Relaxed structures: Na2MgH4Se2O10

In Na2MgH4Se2O10, one Na atom in 4 was replaced by Ca, Cd or Pb. All runs used one cell of 38 atoms, in which the atoms and the lattice relaxed.

Na2MgH4Se2O10 (P-1), relaxed in r2SCAN:
{"group": "P-1", "cell": {"a": 5.531, "b": 5.92, "c": 7.191, "alpha": 108.47, "beta": 98.64, "gamma": 107.44}, "sites": [["H", "2i", 0.0789, 0.154, 0.7], ["H", "2i", 0.1425, 0.1207, 0.3903], ["Mg", "1a", 0, 0, 0], ["Na", "2i", 0.3407, 0.7174, 0.252], ["O", "2i", 0.0683, 0.9593, 0.2704], ["O", "2i", 0.0905, 0.6674, 0.8703], ["O", "2i", 0.2848, 0.3644, 0.6279], ["O", "2i", 0.35, 0.8316, 0.6162], ["O", "2i", 0.3923, 0.2294, 0.0574], ["Se", "2i", 0.3328, 0.6662, 0.7596]]}

Na2MgH4Se2O10 (P-1), relaxed in PBEsol:
{"group": "P-1", "cell": {"a": 5.557, "b": 5.941, "c": 7.243, "alpha": 109.17, "beta": 98.46, "gamma": 107.73}, "sites": [["H", "2i", 0.0783, 0.1548, 0.7011], ["H", "2i", 0.1447, 0.1279, 0.3943], ["Mg", "1a", 0, 0, 0], ["Na", "2i", 0.3422, 0.7232, 0.2502], ["O", "2i", 0.0699, 0.964, 0.2701], ["O", "2i", 0.0874, 0.6646, 0.8712], ["O", "2i", 0.2796, 0.3534, 0.6312], ["O", "2i", 0.347, 0.82, 0.6135], ["O", "2i", 0.3941, 0.2297, 0.0553], ["Se", "2i", 0.33, 0.6611, 0.7605]]}

Na2MgH4Se2O10 (P-1), relaxed in HSE06:
{"group": "P-1", "cell": {"a": 5.575, "b": 5.96, "c": 7.302, "alpha": 109.04, "beta": 98.66, "gamma": 107.26}, "sites": [["H", "2i", 0.0788, 0.1518, 0.7037], ["H", "2i", 0.1403, 0.1212, 0.3891], ["Mg", "1a", 0, 0, 0], ["Na", "2i", 0.3409, 0.7218, 0.2579], ["O", "2i", 0.0666, 0.9619, 0.2689], ["O", "2i", 0.1012, 0.6727, 0.8737], ["O", "2i", 0.2802, 0.3607, 0.6319], ["O", "2i", 0.3516, 0.8227, 0.619], ["O", "2i", 0.3892, 0.2347, 0.0638], ["Se", "2i", 0.3354, 0.6627, 0.7612]]}

Ca substituting for Na in Na2MgH4Se2O10 (P-1), 1 in 4, spin-polarized, relaxed in r2SCAN:
38
Lattice="3.9066 5.6353 -0.083 2.9157 -2.8797 -6.5925 -4.3803 2.7165 -6.5707" pbc="T T T"
O 2.618 4.544 -11.495
H 1.972 3.835 -11.284
O 1.034 2.459 -10.765
H 2.669 5.093 -10.683
O -1.653 2.786 -9.223
H 1.08 3.159 -9.168
O 3.877 2.863 -9.13
O -1.242 0.127 -9.019
H 1.756 4.431 -8.578
O 1.086 3.737 -8.379
Na -0.888 5.044 -8.286
Se -1.63 1.507 -8.2
Se 3.95 1.54 -8.195
Na 0.803 -0.672 -8.04
O 0.826 6.903 -7.526
O 2.537 1.262 -7.35
O 5.135 1.598 -7.024
O -0.468 1.669 -7.041
Mg 2.928 -2.789 -6.625
Mg 1.26 2.793 -6.595
O 2.951 3.895 -6.22
O -2.617 3.955 -6.222
O 1.859 -1.18 -5.929
O 0.006 4.272 -5.729
Ca 3.258 0.412 -5.04
Se 4.155 3.841 -5.015
Se -1.462 3.972 -5.026
Na 1.661 6.012 -4.963
O 1.229 1.688 -4.852
H 0.57 0.964 -4.646
O 3.71 5.244 -4.165
H 1.285 2.264 -4.061
O -1.482 2.654 -4.085
O 3.725 2.48 -4.038
H -0.096 0.326 -2.653
O 1.352 3.066 -2.475
H 0.471 1.677 -2.055
O -0.132 0.927 -1.864

Ca substituting for Na in Na2MgH4Se2O10 (P-1), 1 in 4, spin-polarized, relaxed in PBEsol:
38
Lattice="3.9017 5.6213 -0.1137 2.9204 -2.8421 -6.573 -4.4161 2.7737 -6.6046" pbc="T T T"
O 2.593 4.633 -11.531
H 1.94 3.902 -11.321
O 1.016 2.61 -10.813
H 2.628 5.188 -10.699
O -1.67 2.814 -9.284
O 3.866 2.853 -9.162
H 1.071 3.187 -9.231
O 2.63 5.756 -9.137
H 1.742 4.48 -8.613
O 1.073 3.756 -8.413
Na -0.898 5.072 -8.336
Se -1.662 1.549 -8.23
Se 3.936 1.545 -8.193
Na 0.779 -0.655 -8.018
O 0.772 6.938 -7.594
O 2.511 1.267 -7.346
O 5.114 1.621 -7.003
O -0.51 1.716 -7.048
Mg 2.932 -2.756 -6.6
Mg 1.244 2.826 -6.618
O 2.953 3.935 -6.274
O -2.657 4.025 -6.266
O 1.86 -1.148 -5.886
O -0.01 4.336 -5.783
Ca 3.257 0.467 -5.051
Se -1.487 4.049 -5.071
Se 4.153 3.89 -5.049
Na 1.643 6.087 -5.026
O 1.228 1.729 -4.866
H 0.571 0.969 -4.644
O 3.7 5.333 -4.223
H 1.284 2.309 -4.056
O -1.509 2.749 -4.092
O 3.718 2.529 -4.047
H -0.125 0.33 -2.677
O 1.346 3.002 -2.471
H 0.459 1.692 -2.046
O -0.155 0.924 -1.856

Cd substituting for Na in Na2MgH4Se2O10 (P-1), 1 in 4, spin-polarized, relaxed in r2SCAN:
38
Lattice="3.8657 5.5774 -0.1045 2.9347 -2.8577 -6.627 -4.3594 2.7316 -6.6004" pbc="T T T"
O 2.61 4.537 -11.587
H 1.923 3.858 -11.408
O 0.958 2.482 -10.928
H 2.658 5.077 -10.769
O -1.642 2.813 -9.202
O 3.854 2.862 -9.203
H 1.027 3.142 -9.237
O -1.226 0.144 -9.074
H 1.743 4.393 -8.655
O 1.07 3.704 -8.439
Se 3.949 1.547 -8.252
Na -0.898 5.03 -8.316
Se -1.616 1.501 -8.22
Na 0.851 -0.616 -8.085
O 0.793 6.82 -7.588
O 2.53 1.259 -7.427
O -0.445 1.624 -7.061
O 5.152 1.637 -7.114
Mg 1.261 2.768 -6.644
O -2.487 3.842 -6.387
O 2.965 3.851 -6.278
O 1.975 -1.125 -5.93
O 0.046 4.269 -5.712
Se 4.151 3.773 -5.07
Se -1.461 3.961 -5.099
Cd 3.165 0.403 -4.945
O 1.189 1.716 -4.861
Na 1.629 5.977 -4.933
H 0.552 0.979 -4.657
O 3.709 5.139 -4.179
H 1.23 2.296 -4.068
O 3.75 2.405 -4.088
O -1.501 2.682 -4.103
H -0.075 0.324 -2.64
O 1.352 3.051 -2.5
H 0.485 1.686 -2.066
O -0.127 0.94 -1.87
Mg 0.061 0.097 -0.045

Cd substituting for Na in Na2MgH4Se2O10 (P-1), 1 in 4, spin-polarized, relaxed in PBEsol:
38
Lattice="3.8552 5.5597 -0.1333 2.9365 -2.8208 -6.6044 -4.3975 2.7911 -6.6345" pbc="T T T"
O 2.566 4.625 -11.616
H 1.876 3.921 -11.439
O 0.925 2.623 -10.971
H 2.596 5.171 -10.779
H 1.004 3.171 -9.298
O -1.667 2.848 -9.248
O 3.835 2.858 -9.233
O 2.593 5.716 -9.209
H 1.715 4.444 -8.691
O 1.045 3.724 -8.474
Na -0.923 5.055 -8.354
Se 3.927 1.556 -8.251
Se -1.653 1.545 -8.241
Na 0.826 -0.593 -8.072
O 0.731 6.851 -7.642
O 2.497 1.266 -7.424
O -0.486 1.663 -7.063
O 5.126 1.661 -7.096
Mg 1.236 2.802 -6.667
O -2.513 3.897 -6.441
O 2.962 3.892 -6.337
O 1.974 -1.094 -5.876
O 0.031 4.33 -5.755
Se 4.148 3.819 -5.114
Se -1.489 4.031 -5.141
Cd 3.16 0.471 -4.955
Na 1.602 6.05 -4.989
O 1.178 1.759 -4.872
H 0.555 0.978 -4.652
O 3.699 5.217 -4.238
H 1.222 2.339 -4.056
O 3.748 2.454 -4.093
O -1.536 2.771 -4.109
H -0.097 0.321 -2.66
O 1.341 2.994 -2.502
H 0.474 1.7 -2.062
O -0.146 0.935 -1.863
Mg 0.064 0.096 -0.037

Pb substituting for Na in Na2MgH4Se2O10 (P-1), 1 in 4, spin-polarized, relaxed in r2SCAN:
38
Lattice="3.9035 5.6789 -0.0998 2.9883 -2.9347 -6.6392 -4.434 2.7973 -6.6038" pbc="T T T"
O 2.582 4.571 -11.584
H 2.028 3.794 -11.351
H 2.61 5.123 -10.775
O 1.239 2.341 -10.743
O 3.969 2.888 -9.254
O -1.704 2.845 -9.189
H 1.131 3.177 -9.213
O -1.275 0.171 -9.08
H 1.709 4.518 -8.664
O 1.061 3.801 -8.464
Se 3.99 1.566 -8.313
Na -0.974 5.105 -8.255
Na 0.878 -0.675 -8.18
Se -1.644 1.527 -8.211
O 2.541 1.354 -7.507
O 0.825 6.959 -7.521
O 5.187 1.614 -7.156
O -0.441 1.662 -7.093
Mg 1.255 2.838 -6.679
O -2.608 3.942 -6.219
O 2.895 3.953 -6.229
O 1.937 -1.231 -5.995
O 0 4.264 -5.793
Pb 3.318 0.385 -5.079
Se -1.439 3.943 -5.036
Se 4.108 3.942 -5.039
Na 1.622 6.084 -5.037
O 1.245 1.77 -4.91
H 0.585 1.032 -4.698
O -0.15 -0.256 -4.189
H 1.312 2.347 -4.118
O -1.469 2.593 -4.139
O 3.686 2.756 -3.904
H -0.09 0.356 -2.678
O 1.273 3.112 -2.506
H 0.463 1.692 -2.051
O -0.105 0.915 -1.859
Mg 0.015 0.061 -0.032

Pb substituting for Na in Na2MgH4Se2O10 (P-1), 1 in 4, spin-polarized, relaxed in PBEsol:
38
Lattice="3.916 5.6657 -0.1315 2.9817 -2.8791 -6.6091 -4.4836 2.8513 -6.6479" pbc="T T T"
O 2.556 4.684 -11.619
H 1.982 3.893 -11.39
O 1.195 2.53 -10.803
H 2.57 5.241 -10.79
O 3.958 2.889 -9.277
H 1.108 3.21 -9.279
O -1.735 2.874 -9.25
O 2.595 5.841 -9.215
H 1.697 4.563 -8.697
O 1.044 3.824 -8.497
Se 3.983 1.582 -8.303
Na -0.977 5.134 -8.322
Se -1.687 1.568 -8.24
Na 0.843 -0.648 -8.144
O 0.782 6.998 -7.579
O 2.521 1.363 -7.497
O -0.482 1.703 -7.107
O 5.17 1.655 -7.123
Mg 1.23 2.877 -6.703
Mg 3 -2.816 -6.631
O -2.65 4.016 -6.278
O 2.878 4.015 -6.283
O 1.918 -1.183 -5.946
O -0.022 4.333 -5.85
Pb 3.304 0.454 -5.088
Se -1.474 4.03 -5.09
Se 4.102 4.002 -5.087
Na 1.6 6.156 -5.102
O 1.227 1.82 -4.921
H 0.565 1.048 -4.695
O -0.181 -0.162 -4.197
H 1.298 2.396 -4.106
O -1.508 2.703 -4.146
O 3.706 2.799 -3.939
H -0.112 0.362 -2.701
O 1.294 3.044 -2.505
H 0.462 1.706 -2.042
O -0.123 0.915 -1.853
